Magnetic moments of RbCdCoF5 (Imma)

The starting structure is that of CsPdNiF5 (Imma), with Ni replaced by Co, Cs replaced by Rb, and Pd replaced by Cd.

VASP relaxed the atoms and the lattice in PBE+U, with PBE PAW potentials (F, Co, Rb_sv, Cd), a 520 eV cutoff, Gaussian smearing of 0.05 eV, U = 3.32 eV on Co d and 5×5×5 k-points along the computed cell's own vectors. r2SCAN was run once at that geometry, with no U, from the same starting spins. The spins are collinear and spin–orbit coupling is left out, so no moment has an orbital part. An atom's moment is the part within a sphere round it, so the atoms' moments needn't add up to the cell's. In a test, such moments on V to Ni lay typically 0.2 to 0.4 μB from measured ordered moments. In a test, a search of spin orders like the one below ended with antiparallel spins for three in four known antiferromagnets, and with parallel ones for seven in eight ferromagnets.

Computing times, on virtual CPUs of a shared server
Method | k-points | Work | Runs | Total CPU time
PBE+U (VASP) | 5×5×5 | 1 cell of 16 atoms, relaxed | 6 | 9.2 h
r2SCAN (VASP) | 5×5×5 | 1 cell of 16 atoms, fixed geometry | 1 | 2.6 h
A total includes any relaxation, mostly from another method's geometry, and further runs for band edges, spin states, other properties or references, whose cells and meshes can differ.

A machine-learned potential finds that the relaxed structure, once disturbed, distorts and gains about 66 meV per atom or more. The PBE+U formation energy is against the pure elements, each relaxed by the same method but with no U on Co. It includes the fitted corrections of Wang et al. (2021) that the Materials Project uses: −0.462 eV for each F and −1.638 eV for each Co. In a test on known compounds, such values lay typically 0.05 eV per atom from measured enthalpies, and over 0.18 in one case of ten. It doesn't show whether the crystal is stable against other compounds.

Property | Method and value
Net spin moment of the 16-atom cell | PBE+U gives 0.00 μB, r2SCAN gives 0.00 μB
Formation energy | PBE+U gives −2.477 eV/atom
Volume | PBE+U gives 17.83 Å³ per atom

In PBE+U the state given has antiparallel spins that cancel, and a gap at the computed k-points. Its spins started with sizes of 4 μB on Co. The crystal was first relaxed from a start with parallel spins, and one other pattern of signs was then tried at that geometry. That lay 16 meV per atom of Co below the first state, so it was relaxed in its turn and is the one given. The first had parallel spins, with a net moment of 6.00 μB for this cell. An order that wasn't tried may lie lower. The relaxation kept the symmetry of the atoms and their starting spins. Any distortions of under 0.02 Å were then averaged out.

The crystal is orthorhombic (Imma). Its 16-atom cell in fractional coordinates:
a, b, c = 7.643, 7.643, 7.643 Å; α, β, γ = 130.39°, 119.41°, 82.01°
F 0.9374 0.6431 0.8146
F 0.0626 0.8772 0.7057
F 0.6714 0.3569 0.7943
F 0.3286 0.1228 0.6854
F 0.0626 0.3569 0.1854
F 0.9374 0.1228 0.2943
F 0.3015 0.0515 0.25
F 0.6985 0.9485 0.75
F 0.6714 0.8772 0.3146
F 0.3286 0.6431 0.2057
Co 0.5 0 0.5
Co 0 0 0
Rb 0.3356 0.5856 0.75
Rb 0.6644 0.4144 0.25
Cd 0 0 0.5
Cd 0 0.5 0

Spin moments in μB, in the same order of atoms:
PBE+U: −0.02 −0.02 0.02 0.02 −0.02 −0.02 0.00 0.00 0.02 0.02 2.78 −2.78 0.00 0.00 0.00 0.00
r2SCAN: −0.03 −0.03 0.03 0.03 −0.03 −0.03 0.00 0.00 0.03 0.03 2.76 −2.76 0.00 0.00 0.00 0.00